Relaxed structures: HfTi3N4

In HfTi3N4, one Hf atom in 4 was replaced by Zr, W or Bi. All runs used one cell of 32 atoms, in which the atoms and the lattice relaxed.

HfTi3N4 (R-3m), relaxed in PBEsol (Quantum ESPRESSO):
{"group": "R-3m", "cell": {"a": 3.036, "c": 29.568}, "sites": [["Hf", "3b", 0, 0, 0.5], ["N", "6c", 0, 0, 0.1217], ["N", "6c", 0, 0, 0.3737], ["Ti", "3a", 0, 0, 0], ["Ti", "6c", 0, 0, 0.2528]]}

Zr substituting for Hf in HfTi3N4 (R-3m), 1 in 4, relaxed in PBEsol (Quantum ESPRESSO):
{"group": "R-3m", "cell": {"a": 6.075, "c": 29.611}, "sites": [["Hf", "9d", 0, 0.5, 0.5], ["N", "6c", 0, 0, 0.1217], ["N", "6c", 0, 0, 0.3737], ["N", "18h", 0.0006, 0.5003, 0.6264], ["N", "18h", 0.004, 0.502, 0.8788], ["Ti", "3a", 0, 0, 0], ["Ti", "6c", 0, 0, 0.2531], ["Ti", "9e", 0, 0.5, 0], ["Ti", "18h", 0.0009, 0.5005, 0.2528], ["Zr", "3b", 0, 0, 0.5]]}

W substituting for Hf in HfTi3N4 (R-3m), 1 in 4, relaxed in PBEsol (Quantum ESPRESSO):
{"group": "R-3m", "cell": {"a": 6.039, "c": 29.599}, "sites": [["Hf", "9d", 0, 0.5, 0.5], ["N", "6c", 0, 0, 0.1218], ["N", "6c", 0, 0, 0.3737], ["N", "18h", 0.0006, 0.5003, 0.8783], ["N", "18h", 0.0016, 0.5008, 0.6259], ["Ti", "3a", 0, 0, 0], ["Ti", "6c", 0, 0, 0.2545], ["Ti", "9e", 0, 0.5, 0], ["Ti", "18h", 0.0056, 0.5028, 0.2518], ["W", "3b", 0, 0, 0.5]]}

Bi substituting for Hf in HfTi3N4 (R-3m), 1 in 4, relaxed in PBEsol (Quantum ESPRESSO):
{"group": "R-3m", "cell": {"a": 6.127, "c": 29.865}, "sites": [["Bi", "3a", 0, 0, 0], ["Hf", "9e", 0, 0.5, 0], ["N", "6c", 0, 0, 0.1261], ["N", "6c", 0, 0, 0.3781], ["N", "18h", 0.0006, 0.5003, 0.1271], ["N", "18h", 0.0174, 0.5087, 0.381], ["Ti", "3b", 0, 0, 0.5], ["Ti", "6c", 0, 0, 0.2442], ["Ti", "9d", 0, 0.5, 0.5], ["Ti", "18h", 0.0091, 0.5045, 0.246]]}
